Relaxed structures: MgSnO2

In MgSnO2, every Sn atom was replaced by Cu, Ge or Pb. Each began in the structure of MgSnO2, and the atoms and the lattice relaxed within its symmetry.

MgCuO2 (P4/nmm), held on the lattice of MgSnO2, relaxed in rev-vdW-DF2 (VASP):
{"group": "P4/nmm", "origin": 2, "cell": {"a": 3.941, "c": 8.968}, "sites": [["Cu", "2c", 0.25, 0.25, 0.5238], ["Mg", "2c", 0.25, 0.25, 0.0032], ["O", "2a", 0.25, 0.75, 0], ["O", "2b", 0.25, 0.75, 0.5]]}
